YZnPSe (R-3m)

YZnPSe was derived from YZnPS (R-3m) by replacing S by Se.

Method
We optimised the atoms and lattice with plane-wave HSE06+D3 in VASP, keeping the symmetry. We then ran the hybrid PBE0 (VASP) on the result. For comparison we relaxed it with r2SCAN+D3(BJ) (VASP) and rev-vdW-DF2 (VASP).

Computing times, on virtual CPUs of a shared Intel Xeon server
Method | k-points | One run
HSE06+D3 (VASP) | 4×4×4 | 16 min on 16 CPUs
rev-vdW-DF2 (VASP) | 11×11×11 | 2.9 min on 6 CPUs
r2SCAN+D3(BJ) (VASP) | 11×11×11 | 4.2 min on 8 CPUs
TASK (VASP) | 11×11×11 | 5.4 min on 6 CPUs
PBE0 (VASP) | 4×4×4 | 9.5 min on 16 CPUs
One run is the wall time to compute the 8-atom cell from scratch, at fixed geometry with those k-points, plus any analysis of its bands, orbitals and charges, which differs between methods. Semilocal runs correct the energies, forces and stresses of HSE06+D3 (VASP) and PBE0 (VASP) for a coarse k-mesh, and a single run's time leaves them out.

The formation energy's elemental references include orthorhombic P. HSE06+D3 (VASP): In tests on layered crystals, this functional mostly had a layer's own lattice within 1%, but put the layers 2 to 3% too far apart. PBE0 is a global hybrid on PBE. PBE0 typically makes a semiconductor's gap 0.5 eV too wide. The HSE06+D3 k-mesh is coarse, which can put its gap about 0.05 eV off.

Structure
The crystal is trigonal (R-3m). Its primitive cell in extended XYZ format, in Å:
8
Lattice="-2.0244 3.5063 0 2.0244 3.5063 0 -2.0244 -1.1688 -13.1002" pbc="T T T"
P -2.024 1.169 -11.497
P 0 4.675 -1.603
Se 0 2.338 -4.877
Se -2.024 3.506 -8.223
Zn 0 2.338 -0.9
Zn -2.024 3.506 -12.2
Y 0 2.338 -9.614
Y -2.024 3.506 -3.486

Y has 3 P at 3.00 and 3 Se at 2.72 Å.

Properties
Method | Band gap (eV) | Formation energy (eV/atom) | Volume per atom (Å³) | Harmonic-mean hole mass (m_e)
HSE06+D3 | 1.54 | n/a | 23.25 | n/a
r2SCAN+D3(BJ) | 1.09 | −1.282 | 22.90 | 0.69
PBE0 | 2.20 | n/a | n/a | n/a
rev-vdW-DF2 | 0.63 | −1.105 | 23.02 | n/a

In HSE06+D3 the gap is indirect; the conduction edge is mainly Y d and Zn s.